Relaxed structures: YB2

In YB2, a fraction x of the Y atoms was replaced by Mg. Every composition used one cell of 9 atoms with 3 of these sites, and the atoms and the lattice relaxed.

Y2MgB6 (R-3m), relaxed in PBE (GPAW):
{"group": "R-3m", "cell": {"a": 5.562, "c": 11.439}, "sites": [["B", "18g", 0, 0.3376, 0.5], ["Mg", "3a", 0, 0, 0], ["Y", "6c", 0, 0, 0.3372]]}

MgB2 (P6/mmm), relaxed in PBEsol (VASP):
{"group": "P6/mmm", "cell": {"a": 3.062, "c": 3.504}, "sites": [["B", "2d", "1/3", "2/3", 0.5], ["Mg", "1a", 0, 0, 0]]}
